Relaxed structures: MgCd2Cl6

One point defect at a time was put into a sheet of MgCd2Cl6: Cl vacancy (next to 1 Cd and 2 Mg); Cl vacancy (next to 3 Cd). The perfect cell has 27 atoms. Its lattice was held, and the atoms relaxed.

A sheet of MgCd2Cl6, relaxed in HSE06:
27
Lattice="-5.6944 -9.9146 0 11.3888 0 0 0 0 15.943" pbc="T T F"
Cl 0 -4.423 6.529
Cl 3.796 -4.423 6.529
Cl 7.593 -4.423 6.529
Cl -1.898 -7.818 6.592
Cl 1.898 -7.818 6.592
Cl 5.694 -7.818 6.592
Cl 1.898 -0.993 6.594
Cl 5.694 -0.993 6.594
Cl 9.491 -0.993 6.594
Cd 1.898 -3.268 7.942
Cd 5.694 -3.268 7.942
Cd 9.491 -3.268 7.942
Cd -3.796 -6.646 8.001
Cd 0 -6.646 8.001
Cd 3.796 -6.646 8.001
Mg 0 0 7.972
Mg 3.796 0 7.972
Mg 7.593 0 7.972
Cl -3.796 -8.922 9.349
Cl 0 -8.922 9.349
Cl 3.796 -8.922 9.349
Cl -1.898 -5.492 9.414
Cl 1.898 -5.492 9.414
Cl 5.694 -5.492 9.414
Cl 0 -2.096 9.351
Cl 3.796 -2.096 9.351
Cl 7.593 -2.096 9.351

A sheet of MgCd2Cl6, relaxed in PBEsol:
27
Lattice="-5.6172 -9.7684 0 11.2345 0 0 0 0 15.943" pbc="T T F"
Cl 0 -4.354 6.522
Cl 3.745 -4.354 6.522
Cl 7.49 -4.354 6.522
Cl -1.872 -7.693 6.571
Cl 1.872 -7.693 6.571
Cl 5.617 -7.693 6.571
Cl 1.872 -0.988 6.585
Cl 5.617 -0.988 6.585
Cl 9.362 -0.988 6.585
Cd -3.745 -6.543 7.991
Cd 0 -6.543 7.991
Cd 3.745 -6.543 7.991
Cd 1.872 -3.226 7.952
Cd 5.617 -3.226 7.952
Cd 9.362 -3.226 7.952
Mg 0 0 7.972
Mg 3.745 0 7.972
Mg 7.49 0 7.972
Cl -3.745 -8.781 9.358
Cl 0 -8.781 9.358
Cl 3.745 -8.781 9.358
Cl -1.872 -5.414 9.421
Cl 1.872 -5.414 9.421
Cl 5.617 -5.414 9.421
Cl 0 -2.076 9.372
Cl 3.745 -2.076 9.372
Cl 7.49 -2.076 9.372

A sheet of MgCd2Cl6, relaxed in r2SCAN:
27
Lattice="-5.6635 -9.8616 0 11.3271 0 0 0 0 15.943" pbc="T T F"
Cl 0 -4.398 6.513
Cl 3.776 -4.398 6.513
Cl 7.551 -4.398 6.513
Cl -1.888 -7.773 6.574
Cl 1.888 -7.773 6.574
Cl 5.664 -7.773 6.574
Cl 1.888 -0.993 6.587
Cl 5.664 -0.993 6.587
Cl 9.439 -0.993 6.587
Cd 1.888 -3.257 7.95
Cd 5.664 -3.257 7.95
Cd 9.439 -3.257 7.95
Cd -3.776 -6.605 7.993
Cd 0 -6.605 7.993
Cd 3.776 -6.605 7.993
Mg 0 0 7.972
Mg 3.776 0 7.972
Mg 7.551 0 7.972
Cl -3.776 -8.868 9.356
Cl 0 -8.868 9.356
Cl 3.776 -8.868 9.356
Cl -1.888 -5.463 9.43
Cl 1.888 -5.463 9.43
Cl 5.664 -5.463 9.43
Cl 0 -2.088 9.369
Cl 3.776 -2.088 9.369
Cl 7.551 -2.088 9.369

A neutral Cl vacancy (next to 1 Cd and 2 Mg) in a sheet of MgCd2Cl6, 27-atom cell, spin-polarized, relaxed in HSE06:
26
Lattice="-5.6944 -9.9146 0 11.3888 0 0 0 0 15.943" pbc="T T F"
Cl 0.014 -4.345 6.528
Cl 3.782 -4.345 6.528
Cl 5.811 -1.087 6.465
Cl 9.374 -1.087 6.465
Cl -1.852 -7.811 6.593
Cl 1.898 -7.797 6.572
Cl 5.648 -7.811 6.593
Cl 7.593 -4.587 6.719
Cl 1.898 -0.817 6.671
Mg 4.034 -0.031 7.708
Mg 11.151 -0.031 7.708
Mg 7.593 -0.004 7.915
Cd -0.012 -6.603 7.964
Cd 3.808 -6.603 7.964
Cd 5.735 -3.343 7.985
Cd 9.45 -3.343 7.985
Cd 1.898 -3.219 7.966
Cd -3.796 -6.968 8.575
Cl 0.008 -8.951 9.281
Cl 3.788 -8.951 9.281
Cl -0.009 -1.959 9.27
Cl 3.805 -1.959 9.27
Cl 1.898 -5.462 9.386
Cl 7.593 -2.064 9.354
Cl -1.735 -5.436 9.553
Cl 5.531 -5.436 9.553

A neutral Cl vacancy (next to 1 Cd and 2 Mg) in a sheet of MgCd2Cl6, 27-atom cell, spin-polarized, relaxed in PBEsol:
26
Lattice="-5.6172 -9.7684 0 11.2345 0 0 0 0 15.943" pbc="T T F"
Cl -1.805 -7.682 6.531
Cl 5.55 -7.682 6.531
Cl 0.01 -4.277 6.529
Cl 3.734 -4.277 6.529
Cl 5.723 -1.084 6.488
Cl 9.256 -1.084 6.488
Cl 1.872 -7.673 6.564
Cl 1.872 -0.831 6.645
Cl 7.49 -4.54 6.719
Mg 3.947 -0.01 7.742
Mg 11.032 -0.01 7.742
Mg 7.49 -0.003 7.93
Cd -0.009 -6.497 7.964
Cd 3.754 -6.497 7.964
Cd 5.652 -3.291 8.011
Cd 9.328 -3.291 8.011
Cd 1.872 -3.176 7.976
Cd -3.745 -6.856 8.397
Cl -0.002 -8.795 9.303
Cl 3.747 -8.795 9.303
Cl 0 -1.938 9.305
Cl 3.745 -1.938 9.305
Cl 1.872 -5.38 9.404
Cl 7.49 -2.043 9.389
Cl -1.743 -5.387 9.54
Cl 5.488 -5.387 9.54

A neutral Cl vacancy (next to 1 Cd and 2 Mg) in a sheet of MgCd2Cl6, 27-atom cell, spin-polarized, relaxed in r2SCAN:
26
Lattice="-5.6635 -9.8616 0 11.3271 0 0 0 0 15.943" pbc="T T F"
Cl 0.012 -4.322 6.514
Cl 3.764 -4.322 6.514
Cl 5.77 -1.084 6.473
Cl 9.333 -1.084 6.473
Cl -1.843 -7.76 6.564
Cl 5.619 -7.76 6.564
Cl 1.888 -7.748 6.559
Cl 7.551 -4.589 6.714
Cl 1.888 -0.829 6.652
Mg 3.992 -0.019 7.727
Mg 11.11 -0.019 7.727
Mg 7.551 0 7.919
Cd -0.012 -6.558 7.964
Cd 3.788 -6.558 7.964
Cd 5.703 -3.326 7.993
Cd 9.399 -3.326 7.993
Cd 1.888 -3.205 7.969
Cd -3.776 -6.952 8.509
Cl 0.005 -8.885 9.292
Cl 3.771 -8.885 9.292
Cl -0.006 -1.953 9.293
Cl 3.782 -1.953 9.293
Cl 1.888 -5.429 9.406
Cl 7.551 -2.053 9.373
Cl -1.749 -5.42 9.556
Cl 5.525 -5.42 9.556

A neutral Cl vacancy (next to 3 Cd) in a sheet of MgCd2Cl6, 27-atom cell, spin-polarized, relaxed in HSE06:
26
Lattice="-5.6944 -9.9146 0 11.3888 0 0 0 0 15.943" pbc="T T F"
Cl 5.694 -8.04 6.423
Cl 3.844 -4.423 6.516
Cl 7.545 -4.423 6.516
Cl 5.694 -0.767 6.48
Cl 0 -4.453 6.592
Cl 1.931 -1.065 6.613
Cl 9.458 -1.065 6.613
Cl -1.984 -7.738 6.692
Cl 1.984 -7.738 6.692
Cd 5.694 -3.044 7.605
Mg 0 -0.077 7.942
Mg -1.937 -9.845 7.98
Mg 1.937 -9.845 7.98
Cd 1.924 -3.315 7.996
Cd 9.465 -3.315 7.996
Cd 0 -6.64 8.065
Cd 4.077 -6.643 8.067
Cd 7.312 -6.643 8.067
Cl 3.896 -2.108 9.282
Cl 7.493 -2.108 9.282
Cl -3.852 -8.974 9.374
Cl 3.852 -8.974 9.374
Cl 0 -8.912 9.375
Cl -2.021 -5.506 9.435
Cl 2.021 -5.506 9.435
Cl 0 -2.147 9.373

A neutral Cl vacancy (next to 3 Cd) in a sheet of MgCd2Cl6, 27-atom cell, spin-polarized, relaxed in PBEsol:
26
Lattice="-5.6172 -9.7684 0 11.2345 0 0 0 0 15.943" pbc="T T F"
Cl 5.617 -7.9 6.404
Cl 3.781 -4.353 6.498
Cl 7.453 -4.353 6.498
Cl 5.617 -0.782 6.493
Cl 0 -4.38 6.574
Cl 1.905 -1.051 6.605
Cl 9.329 -1.051 6.605
Cl -1.955 -7.612 6.672
Cl 1.955 -7.612 6.672
Cd 5.617 -3.037 7.663
Mg 0 -0.069 7.948
Mg -1.904 -9.704 7.983
Mg 1.904 -9.704 7.983
Cd 4.019 -6.53 8.045
Cd 7.215 -6.53 8.045
Cd 1.893 -3.27 7.994
Cd 9.342 -3.27 7.994
Cd 0 -6.539 8.056
Cl 3.834 -2.097 9.311
Cl 7.401 -2.097 9.311
Cl -3.802 -8.82 9.381
Cl 0 -8.778 9.391
Cl 3.802 -8.82 9.381
Cl -1.992 -5.433 9.433
Cl 1.992 -5.433 9.433
Cl 0 -2.124 9.39

A neutral Cl vacancy (next to 3 Cd) in a sheet of MgCd2Cl6, 27-atom cell, spin-polarized, relaxed in r2SCAN:
26
Lattice="-5.6635 -9.8616 0 11.3271 0 0 0 0 15.943" pbc="T T F"
Cl 5.664 -7.971 6.424
Cl 3.814 -4.403 6.493
Cl 7.513 -4.403 6.493
Cl 5.664 -0.79 6.488
Cl 0 -4.426 6.562
Cl 1.919 -1.056 6.601
Cl 9.408 -1.056 6.601
Cl -1.975 -7.69 6.678
Cl 1.975 -7.69 6.678
Cd 5.664 -3.065 7.65
Mg 0 -0.07 7.944
Mg -1.921 -9.795 7.977
Mg 1.921 -9.795 7.977
Cd 1.908 -3.301 7.985
Cd 9.419 -3.301 7.985
Cd 0 -6.602 8.054
Cd 4.055 -6.587 8.074
Cd 7.272 -6.587 8.074
Cl 3.864 -2.11 9.303
Cl 7.463 -2.11 9.303
Cl -3.828 -8.916 9.38
Cl 0 -8.866 9.384
Cl 3.828 -8.916 9.38
Cl -2.001 -5.478 9.447
Cl 2.001 -5.478 9.447
Cl 0 -2.139 9.382
